Relaxed structures: Ga2Al2NP3

One point defect at a time was put into Ga2Al2NP3: P vacancy (site 2 of 3); Ga-on-P antisite (site 2 of 3); Ga vacancy (next to 4 P). The perfect cell has 32 atoms. Its lattice was held, and the atoms relaxed.

Ga2Al2NP3 (P1), relaxed in r2SCAN:
32
Lattice="4.9678 -1.8314 6.2411 6.1025 5.4943 -0.0245 -1.1346 7.3257 6.2656" pbc="T T T"
Al 2.635 1.831 1.813
P 5.013 5.494 2.022
Ga 5.83 3.662 3.154
Ga 5.83 7.325 3.154
N 1.702 1.831 3.514
N 7.804 3.663 3.489
N 1.702 5.494 3.514
Al 2.082 3.663 4.415
Al 8.185 5.494 4.39
Al 2.082 7.326 4.415
P 4.37 0.001 4.961
P 4.37 3.664 4.961
P 4.37 7.327 4.961
Ga 4.886 1.832 6.237
Ga 10.989 3.663 6.213
Ga 4.886 5.495 6.237
Ga 4.886 9.158 6.237
P 7.192 1.831 6.62
P 7.192 5.494 6.62
P 1.089 7.325 6.644
P 7.192 9.157 6.62
Al 7.603 3.663 8.054
Al 1.5 5.494 8.078
Al 7.603 7.325 8.054
P 3.878 1.831 8.288
P 3.878 5.494 8.288
P 3.878 9.157 8.288
Ga 4.696 3.662 9.42
Ga 4.696 7.325 9.42
N 6.67 7.326 9.755
Al 7.05 9.157 10.656
P 9.338 9.158 11.202

Ga2Al2NP3 (P1), relaxed in PBEsol:
32
Lattice="4.9515 -1.8288 6.2217 6.0911 5.4865 -0.0313 -1.1396 7.3154 6.2529" pbc="T T T"
Al 2.626 1.828 1.811
P 5 5.486 2.014
Ga 5.822 3.657 3.141
Ga 5.822 7.315 3.141
N 1.696 1.829 3.514
N 7.787 3.658 3.482
N 1.696 5.486 3.514
Al 2.069 3.658 4.396
Al 8.16 5.486 4.364
Al 2.069 7.315 4.396
P 4.356 0.002 4.937
P 4.356 3.659 4.937
P 4.356 7.317 4.937
Ga 4.867 1.83 6.217
Ga 10.958 3.659 6.185
Ga 4.867 5.488 6.217
Ga 4.867 9.145 6.217
P 7.174 1.828 6.595
P 7.174 5.486 6.595
P 1.083 7.315 6.626
P 7.174 9.144 6.595
Al 7.578 3.657 8.033
Al 7.578 7.315 8.033
Al 1.487 5.486 8.064
P 3.86 1.828 8.267
P 3.86 5.486 8.267
P 3.86 9.144 8.267
Ga 4.682 3.657 9.394
Ga 4.682 7.315 9.394
N 6.647 7.315 9.735
Al 7.02 9.144 10.617
P 9.307 9.146 11.159

Ga2Al2NP3 (P1), relaxed in r2SCAN+D3(BJ):
32
Lattice="4.9461 -1.8235 6.2142 6.0776 5.4704 -0.0258 -1.1315 7.2938 6.24" pbc="T T T"
Al 2.624 1.823 1.805
P 4.991 5.47 2.013
Ga 5.807 3.646 3.141
Ga 5.807 7.293 3.141
N 1.695 1.823 3.502
N 7.773 3.647 3.476
N 1.695 5.47 3.502
Al 2.07 3.647 4.394
Al 8.148 5.47 4.369
Al 2.07 7.294 4.394
P 4.349 0.001 4.938
P 4.349 3.648 4.938
P 4.349 7.295 4.938
Ga 4.865 1.824 6.21
Ga 10.942 3.648 6.184
Ga 4.865 5.471 6.21
Ga 4.865 9.118 6.21
P 7.163 1.823 6.589
P 7.163 5.47 6.589
P 1.086 7.294 6.615
P 7.163 9.117 6.589
Al 7.57 3.647 8.019
Al 1.493 5.47 8.045
Al 7.57 7.293 8.019
P 3.859 1.823 8.253
P 3.859 5.47 8.253
P 3.859 9.117 8.253
Ga 4.675 3.646 9.381
Ga 4.675 7.293 9.381
N 6.641 7.294 9.716
Al 7.016 9.117 10.609
P 9.295 9.118 11.152

A neutral P vacancy (site 2 of 3) in Ga2Al2NP3 (P1), 32-atom cell, spin-polarized, relaxed in r2SCAN:
31
Lattice="4.9678 -1.8314 6.2411 6.1025 5.4943 -0.0245 -1.1346 7.3257 6.2656" pbc="T T T"
Al 2.674 1.821 1.789
P 5.092 5.66 2.045
Ga 5.907 7.714 3.074
Ga 5.822 3.729 3.202
N 1.763 1.83 3.483
N 7.808 3.681 3.498
N 1.765 5.483 3.487
Al 2.092 3.652 4.368
Al 8.194 5.531 4.36
Al 2.079 7.29 4.376
P 4.382 7.375 4.874
P 4.365 3.615 5.042
P 4.354 0.045 5.079
Ga 4.857 5.529 6.207
Ga 4.844 9.163 6.238
Ga 4.811 1.849 6.538
P 7.19 1.844 6.647
P 7.196 5.479 6.597
P 1.13 7.3 6.624
P 7.188 9.187 6.601
Al 7.255 7.333 7.96
Al 7.687 3.674 8.06
Al 1.533 5.484 8.1
P 3.92 5.327 8.322
P 3.902 9.162 8.317
Ga 4.768 3.254 9.329
Ga 4.615 7.267 9.488
N 6.63 7.316 9.741
Al 7.02 9.168 10.656
P 9.335 9.115 11.113
Ga 9.882 10.94 12.452

A neutral P vacancy (site 2 of 3) in Ga2Al2NP3 (P1), 32-atom cell, spin-polarized, relaxed in PBEsol (doubtful):
31
Lattice="4.9515 -1.8288 6.2217 6.0911 5.4865 -0.0313 -1.1396 7.3154 6.2529" pbc="T T T"
Al 2.671 1.821 1.786
P 5.081 5.623 2.047
Ga 5.873 7.71 2.972
Ga 5.805 3.702 3.22
N 1.726 1.865 3.464
N 7.785 3.677 3.49
N 1.753 5.464 3.491
Al 8.141 5.537 4.318
Al 2.095 3.646 4.357
Al 2.062 7.289 4.354
P 4.382 7.369 4.812
P 4.311 0.045 5.082
P 4.357 3.575 5.077
Ga 4.851 5.536 6.177
Ga 4.836 9.138 6.213
Ga 4.863 1.801 6.562
P 7.223 1.844 6.615
P 7.191 5.47 6.574
P 1.121 7.294 6.604
P 7.183 9.181 6.574
Al 7.194 7.326 7.941
Al 7.667 3.668 8.046
Al 1.512 5.485 8.09
P 3.899 5.34 8.297
P 3.888 9.139 8.298
Ga 4.75 3.3 9.291
Ga 4.588 7.261 9.493
N 6.596 7.307 9.731
Al 6.989 9.156 10.598
P 9.306 9.092 11.062
Ga 9.842 10.908 12.413

A neutral P vacancy (site 2 of 3) in Ga2Al2NP3 (P1), 32-atom cell, spin-polarized, relaxed in r2SCAN+D3(BJ):
31
Lattice="4.9461 -1.8235 6.2142 6.0776 5.4704 -0.0258 -1.1315 7.2938 6.24" pbc="T T T"
Al 2.663 1.813 1.78
P 5.071 5.634 2.035
Ga 5.88 7.681 3.055
Ga 5.797 3.713 3.193
N 1.754 1.822 3.469
N 7.777 3.665 3.485
N 1.753 5.457 3.471
Al 2.08 3.637 4.349
Al 8.158 5.505 4.339
Al 2.065 7.258 4.354
P 4.361 7.344 4.846
P 4.344 3.597 5.026
P 4.334 0.051 5.063
Ga 4.837 5.509 6.18
Ga 4.824 9.122 6.211
Ga 4.775 1.844 6.531
P 7.151 1.835 6.616
P 7.17 5.456 6.566
P 1.126 7.267 6.593
P 7.161 9.147 6.57
Al 7.25 7.302 7.929
Al 7.654 3.656 8.023
Al 1.526 5.461 8.067
P 3.904 5.306 8.288
P 3.884 9.123 8.282
Ga 4.741 3.234 9.278
Ga 4.597 7.238 9.451
N 6.606 7.285 9.702
Al 6.985 9.127 10.611
P 9.293 9.072 11.058
Ga 9.839 10.889 12.395

A neutral Ga-on-P antisite (site 2 of 3) in Ga2Al2NP3 (P1), 32-atom cell, relaxed in r2SCAN:
32
Lattice="4.9678 -1.8314 6.2411 6.1025 5.4943 -0.0245 -1.1346 7.3257 6.2656" pbc="T T T"
Al 2.656 1.829 1.817
P 5.049 5.695 2.017
Ga 5.839 3.742 3.102
Ga 5.949 7.479 3.3
N 1.785 1.806 3.547
N 7.796 3.663 3.474
N 1.793 5.53 3.545
Al 2.12 3.652 4.42
Al 8.195 5.477 4.398
Al 2.089 7.357 4.415
P 4.372 -0.021 4.944
P 4.401 3.66 4.887
P 4.361 7.335 4.98
Ga 4.956 1.84 6.179
Ga 11.03 3.677 6.214
Ga 4.857 5.452 6.218
Ga 4.844 9.179 6.238
P 7.255 1.845 6.632
P 7.139 5.492 6.594
P 7.137 9.161 6.581
P 1.129 7.31 6.659
Ga 3.682 1.843 8.142
Al 7.632 3.709 8.054
Al 1.504 5.448 8.073
Al 7.413 7.328 8.063
P 3.88 5.279 8.289
P 3.885 9.158 8.295
Ga 4.623 7.244 9.406
Ga 4.823 3.519 9.574
N 6.56 7.312 9.789
Al 7.01 9.15 10.646
P 9.306 9.169 11.2

A neutral Ga-on-P antisite (site 2 of 3) in Ga2Al2NP3 (P1), 32-atom cell, relaxed in PBEsol:
32
Lattice="4.9515 -1.8288 6.2217 6.0911 5.4865 -0.0313 -1.1396 7.3154 6.2529" pbc="T T T"
Al 2.651 1.82 1.818
P 5.044 5.7 2.011
Ga 5.827 3.746 3.086
Ga 5.946 7.49 3.278
N 1.785 1.797 3.546
N 7.775 3.659 3.468
N 1.796 5.523 3.546
Al 2.104 3.646 4.397
Al 8.165 5.467 4.374
Al 2.075 7.348 4.394
P 4.353 -0.022 4.937
P 4.386 3.652 4.868
P 4.348 7.326 4.948
Ga 4.967 1.839 6.159
Ga 11.009 3.66 6.188
Ga 4.831 5.448 6.2
Ga 4.818 9.169 6.214
P 7.259 1.843 6.616
P 7.118 5.485 6.571
P 1.132 7.295 6.642
P 7.116 9.15 6.552
Al 7.616 3.709 8.038
Al 7.361 7.322 8.039
Ga 3.646 1.848 8.108
Al 1.494 5.436 8.063
P 3.864 5.259 8.277
P 3.871 9.146 8.278
Ga 4.596 7.228 9.384
Ga 4.817 3.495 9.544
N 6.528 7.304 9.773
Al 6.972 9.138 10.601
P 9.27 9.156 11.143

A neutral Ga-on-P antisite (site 2 of 3) in Ga2Al2NP3 (P1), 32-atom cell, relaxed in r2SCAN+D3(BJ):
32
Lattice="4.9461 -1.8235 6.2142 6.0776 5.4704 -0.0258 -1.1315 7.2938 6.24" pbc="T T T"
Al 2.646 1.82 1.81
P 5.029 5.68 2.009
Ga 5.815 3.731 3.085
Ga 5.924 7.458 3.288
N 1.779 1.8 3.535
N 7.764 3.648 3.46
N 1.788 5.504 3.534
Al 2.111 3.637 4.4
Al 8.158 5.453 4.377
Al 2.076 7.325 4.396
P 4.352 -0.021 4.922
P 4.383 3.643 4.863
P 4.338 7.303 4.958
Ga 4.941 1.832 6.151
Ga 10.984 3.66 6.186
Ga 4.834 5.427 6.191
Ga 4.821 9.139 6.212
P 7.108 9.121 6.549
P 7.231 1.838 6.603
P 7.11 5.468 6.563
P 1.126 7.277 6.631
Al 7.602 3.693 8.021
Al 1.499 5.423 8.041
Al 7.376 7.297 8.028
Ga 3.66 1.838 8.099
P 3.863 5.247 8.254
P 3.867 9.118 8.262
Ga 4.6 7.207 9.364
Ga 4.801 3.493 9.538
N 6.53 7.28 9.751
Al 6.975 9.111 10.598
P 9.262 9.129 11.15

A neutral Ga vacancy (next to 4 P) in Ga2Al2NP3 (P1), 32-atom cell, relaxed in r2SCAN:
31
Lattice="4.9678 -1.8314 6.2411 6.1025 5.4943 -0.0245 -1.1346 7.3257 6.2656" pbc="T T T"
Al 2.616 1.784 1.794
P 5.122 5.494 1.855
Ga 5.829 3.697 3.109
Ga 5.842 7.285 3.118
N 1.711 1.819 3.516
N 7.79 3.666 3.469
N 1.719 5.492 3.516
Al 2.078 3.647 4.397
Al 8.215 5.458 4.384
Al 2.04 7.334 4.464
P 4.356 7.385 4.947
P 4.378 3.593 4.951
P 4.388 -0.351 5.067
Ga 4.896 1.671 6.249
Ga 4.901 5.501 6.214
Ga 4.884 9.317 6.24
P 7.195 1.818 6.617
P 7.198 5.494 6.612
P 0.96 7.328 6.641
P 7.186 9.17 6.608
Al 1.478 5.538 8.05
Al 7.656 3.662 8.054
Al 7.575 7.331 8.066
P 3.86 1.849 8.327
P 3.878 5.501 8.257
P 3.861 9.136 8.316
Ga 4.703 3.709 9.456
Ga 4.683 7.297 9.479
N 6.665 7.34 9.772
Al 7.067 9.203 10.651
P 9.357 9.493 11.286

A neutral Ga vacancy (next to 4 P) in Ga2Al2NP3 (P1), 32-atom cell, relaxed in PBEsol:
31
Lattice="4.9515 -1.8288 6.2217 6.0911 5.4865 -0.0313 -1.1396 7.3154 6.2529" pbc="T T T"
Al 2.601 1.763 1.783
P 5.135 5.489 1.751
Ga 5.811 3.712 3.074
Ga 5.829 7.25 3.093
N 1.707 1.801 3.512
N 7.767 3.665 3.453
N 1.716 5.484 3.514
Al 2.066 3.637 4.373
Al 8.208 5.444 4.362
Al 2.024 7.323 4.453
P 4.368 3.584 4.922
P 4.346 7.38 4.922
P 4.389 -0.435 5.101
Ga 4.879 1.659 6.226
Ga 4.885 5.494 6.196
Ga 4.868 9.316 6.217
P 7.18 1.811 6.592
P 7.183 5.485 6.59
P 0.861 7.316 6.599
P 7.171 9.16 6.581
Al 7.643 3.656 8.037
Al 1.461 5.545 8.027
Al 7.55 7.322 8.049
P 3.858 5.502 8.244
P 3.846 1.845 8.313
P 3.837 9.116 8.297
Ga 4.682 3.706 9.447
Ga 4.665 7.292 9.484
N 6.647 7.338 9.76
Al 7.054 9.2 10.614
P 9.345 9.562 11.29

A neutral Ga vacancy (next to 4 P) in Ga2Al2NP3 (P1), 32-atom cell, relaxed in r2SCAN+D3(BJ):
31
Lattice="4.9461 -1.8235 6.2142 6.0776 5.4704 -0.0258 -1.1315 7.2938 6.24" pbc="T T T"
Al 2.603 1.771 1.785
P 5.103 5.472 1.829
Ga 5.799 3.686 3.091
Ga 5.815 7.246 3.107
N 1.706 1.804 3.505
N 7.754 3.65 3.452
N 1.715 5.468 3.503
Al 2.068 3.63 4.377
Al 8.18 5.43 4.363
Al 2.031 7.302 4.445
P 4.358 3.568 4.929
P 4.337 7.363 4.93
P 4.37 -0.393 5.053
Ga 4.874 1.649 6.224
Ga 4.881 5.476 6.183
Ga 4.862 9.293 6.216
P 7.165 1.807 6.586
P 7.17 5.47 6.581
P 0.941 7.296 6.605
P 7.156 9.132 6.575
Al 7.626 3.646 8.02
Al 1.471 5.517 8.013
Al 7.544 7.301 8.03
P 3.86 5.479 8.218
P 3.844 1.841 8.295
P 3.839 9.093 8.283
Ga 4.681 3.696 9.419
Ga 4.663 7.264 9.444
N 6.64 7.313 9.734
Al 7.036 9.168 10.603
P 9.319 9.497 11.245
